Relaxed structures: Li13Sn5

Hydrostatic pressure was applied to Li13Sn5. The atoms and the lattice relaxed at each pressure.

Li13Sn5 (P-3m1), relaxed in r2SCAN+D3(BJ)-ATM (our DFT code):
{"group": "P-3m1", "cell": {"a": 4.638, "c": 16.876}, "sites": [["Li", "1b", 0, 0, 0.5], ["Li", "2c", 0, 0, 0.1628], ["Li", "2c", 0, 0, 0.3273], ["Li", "2d", "1/3", "2/3", 0.1111], ["Li", "2d", "1/3", "2/3", 0.2833], ["Li", "2d", "1/3", "2/3", 0.4466], ["Li", "2d", "1/3", "2/3", 0.9462], ["Sn", "1a", 0, 0, 0], ["Sn", "2d", "1/3", "2/3", 0.6086], ["Sn", "2d", "1/3", "2/3", 0.7781]]}

Li13Sn5 (P-3m1), relaxed in WC (SIESTA):
{"group": "P-3m1", "cell": {"a": 4.667, "c": 17.001}, "sites": [["Li", "1b", 0, 0, 0.5], ["Li", "2c", 0, 0, 0.1637], ["Li", "2c", 0, 0, 0.3289], ["Li", "2d", "1/3", "2/3", 0.1112], ["Li", "2d", "1/3", "2/3", 0.2813], ["Li", "2d", "1/3", "2/3", 0.4449], ["Li", "2d", "1/3", "2/3", 0.9468], ["Sn", "1a", 0, 0, 0], ["Sn", "2d", "1/3", "2/3", 0.608], ["Sn", "2d", "1/3", "2/3", 0.7788]]}

Li13Sn5 (P-3m1), at 3 GPa, relaxed in r2SCAN (our DFT code):
{"group": "P-3m1", "cell": {"a": 4.554, "c": 16.609}, "sites": [["Li", "1b", 0, 0, 0.5], ["Li", "2c", 0, 0, 0.1627], ["Li", "2c", 0, 0, 0.3265], ["Li", "2d", "1/3", "2/3", 0.1116], ["Li", "2d", "1/3", "2/3", 0.284], ["Li", "2d", "1/3", "2/3", 0.4466], ["Li", "2d", "1/3", "2/3", 0.9463], ["Sn", "1a", 0, 0, 0], ["Sn", "2d", "1/3", "2/3", 0.6083], ["Sn", "2d", "1/3", "2/3", 0.7792]]}

Li13Sn5 (P-3m1), at 3 GPa, relaxed in PBEsol (our DFT code):
{"group": "P-3m1", "cell": {"a": 4.512, "c": 16.473}, "sites": [["Li", "1b", 0, 0, 0.5], ["Li", "2c", 0, 0, 0.1629], ["Li", "2c", 0, 0, 0.3262], ["Li", "2d", "1/3", "2/3", 0.1119], ["Li", "2d", "1/3", "2/3", 0.2842], ["Li", "2d", "1/3", "2/3", 0.4463], ["Li", "2d", "1/3", "2/3", 0.9465], ["Sn", "1a", 0, 0, 0], ["Sn", "2d", "1/3", "2/3", 0.608], ["Sn", "2d", "1/3", "2/3", 0.7801]]}

Li13Sn5 (P-3m1), at 3 GPa, relaxed in r2SCAN+D3(BJ)-ATM (our DFT code):
{"group": "P-3m1", "cell": {"a": 4.513, "c": 16.48}, "sites": [["Li", "1b", 0, 0, 0.5], ["Li", "2c", 0, 0, 0.1626], ["Li", "2c", 0, 0, 0.3261], ["Li", "2d", "1/3", "2/3", 0.1119], ["Li", "2d", "1/3", "2/3", 0.2844], ["Li", "2d", "1/3", "2/3", 0.4466], ["Li", "2d", "1/3", "2/3", 0.9463], ["Sn", "1a", 0, 0, 0], ["Sn", "2d", "1/3", "2/3", 0.6082], ["Sn", "2d", "1/3", "2/3", 0.7797]]}

Li13Sn5 (P-3m1), at 3 GPa, relaxed in WC (SIESTA):
{"group": "P-3m1", "cell": {"a": 4.542, "c": 16.583}, "sites": [["Li", "1b", 0, 0, 0.5], ["Li", "2c", 0, 0, 0.1636], ["Li", "2c", 0, 0, 0.3282], ["Li", "2d", "1/3", "2/3", 0.1118], ["Li", "2d", "1/3", "2/3", 0.282], ["Li", "2d", "1/3", "2/3", 0.445], ["Li", "2d", "1/3", "2/3", 0.9469], ["Sn", "1a", 0, 0, 0], ["Sn", "2d", "1/3", "2/3", 0.6076], ["Sn", "2d", "1/3", "2/3", 0.7802]]}

Li13Sn5 (P-3m1), at 6 GPa, relaxed in r2SCAN (our DFT code):
{"group": "P-3m1", "cell": {"a": 4.455, "c": 16.293}, "sites": [["Li", "1b", 0, 0, 0.5], ["Li", "2c", 0, 0, 0.1625], ["Li", "2c", 0, 0, 0.3256], ["Li", "2d", "1/3", "2/3", 0.1121], ["Li", "2d", "1/3", "2/3", 0.2848], ["Li", "2d", "1/3", "2/3", 0.4466], ["Li", "2d", "1/3", "2/3", 0.9464], ["Sn", "1a", 0, 0, 0], ["Sn", "2d", "1/3", "2/3", 0.608], ["Sn", "2d", "1/3", "2/3", 0.7804]]}

Li13Sn5 (P-3m1), at 6 GPa, relaxed in PBEsol (our DFT code):
{"group": "P-3m1", "cell": {"a": 4.414, "c": 16.163}, "sites": [["Li", "1b", 0, 0, 0.5], ["Li", "2c", 0, 0, 0.1627], ["Li", "2c", 0, 0, 0.3254], ["Li", "2d", "1/3", "2/3", 0.1122], ["Li", "2d", "1/3", "2/3", 0.2849], ["Li", "2d", "1/3", "2/3", 0.4463], ["Li", "2d", "1/3", "2/3", 0.9466], ["Sn", "1a", 0, 0, 0], ["Sn", "2d", "1/3", "2/3", 0.6076], ["Sn", "2d", "1/3", "2/3", 0.7812]]}

Li13Sn5 (P-3m1), at 6 GPa, relaxed in r2SCAN+D3(BJ)-ATM (our DFT code):
{"group": "P-3m1", "cell": {"a": 4.419, "c": 16.182}, "sites": [["Li", "1b", 0, 0, 0.5], ["Li", "2c", 0, 0, 0.1625], ["Li", "2c", 0, 0, 0.3253], ["Li", "2d", "1/3", "2/3", 0.1122], ["Li", "2d", "1/3", "2/3", 0.2851], ["Li", "2d", "1/3", "2/3", 0.4466], ["Li", "2d", "1/3", "2/3", 0.9464], ["Sn", "1a", 0, 0, 0], ["Sn", "2d", "1/3", "2/3", 0.6078], ["Sn", "2d", "1/3", "2/3", 0.7807]]}

Li13Sn5 (P-3m1), at 6 GPa, relaxed in WC (SIESTA):
{"group": "P-3m1", "cell": {"a": 4.448, "c": 16.276}, "sites": [["Li", "1b", 0, 0, 0.5], ["Li", "2c", 0, 0, 0.1636], ["Li", "2c", 0, 0, 0.3275], ["Li", "2d", "1/3", "2/3", 0.112], ["Li", "2d", "1/3", "2/3", 0.2826], ["Li", "2d", "1/3", "2/3", 0.4449], ["Li", "2d", "1/3", "2/3", 0.947], ["Sn", "1a", 0, 0, 0], ["Sn", "2d", "1/3", "2/3", 0.6072], ["Sn", "2d", "1/3", "2/3", 0.7812]]}

Li13Sn5 (P-3m1), at 9 GPa, relaxed in r2SCAN (our DFT code):
{"group": "P-3m1", "cell": {"a": 4.375, "c": 16.041}, "sites": [["Li", "1b", 0, 0, 0.5], ["Li", "2c", 0, 0, 0.1624], ["Li", "2c", 0, 0, 0.3249], ["Li", "2d", "1/3", "2/3", 0.1123], ["Li", "2d", "1/3", "2/3", 0.2854], ["Li", "2d", "1/3", "2/3", 0.4466], ["Li", "2d", "1/3", "2/3", 0.9465], ["Sn", "1a", 0, 0, 0], ["Sn", "2d", "1/3", "2/3", 0.6077], ["Sn", "2d", "1/3", "2/3", 0.7812]]}

Li13Sn5 (P-3m1), at 9 GPa, relaxed in PBEsol (our DFT code):
{"group": "P-3m1", "cell": {"a": 4.335, "c": 15.916}, "sites": [["Li", "1b", 0, 0, 0.5], ["Li", "2c", 0, 0, 0.1626], ["Li", "2c", 0, 0, 0.3247], ["Li", "2d", "1/3", "2/3", 0.1123], ["Li", "2d", "1/3", "2/3", 0.2853], ["Li", "2d", "1/3", "2/3", 0.4463], ["Li", "2d", "1/3", "2/3", 0.9467], ["Sn", "1a", 0, 0, 0], ["Sn", "2d", "1/3", "2/3", 0.6073], ["Sn", "2d", "1/3", "2/3", 0.7821]]}

Li13Sn5 (P-3m1), at 9 GPa, relaxed in r2SCAN+D3(BJ)-ATM (our DFT code):
{"group": "P-3m1", "cell": {"a": 4.343, "c": 15.941}, "sites": [["Li", "1b", 0, 0, 0.5], ["Li", "2c", 0, 0, 0.1623], ["Li", "2c", 0, 0, 0.3246], ["Li", "2d", "1/3", "2/3", 0.1124], ["Li", "2d", "1/3", "2/3", 0.2856], ["Li", "2d", "1/3", "2/3", 0.4466], ["Li", "2d", "1/3", "2/3", 0.9465], ["Sn", "1a", 0, 0, 0], ["Sn", "2d", "1/3", "2/3", 0.6075], ["Sn", "2d", "1/3", "2/3", 0.7816]]}

Li13Sn5 (P-3m1), at 9 GPa, relaxed in WC (SIESTA):
{"group": "P-3m1", "cell": {"a": 4.372, "c": 16.031}, "sites": [["Li", "1b", 0, 0, 0.5], ["Li", "2c", 0, 0, 0.1635], ["Li", "2c", 0, 0, 0.3269], ["Li", "2d", "1/3", "2/3", 0.1121], ["Li", "2d", "1/3", "2/3", 0.283], ["Li", "2d", "1/3", "2/3", 0.4448], ["Li", "2d", "1/3", "2/3", 0.9471], ["Sn", "1a", 0, 0, 0], ["Sn", "2d", "1/3", "2/3", 0.6069], ["Sn", "2d", "1/3", "2/3", 0.7819]]}
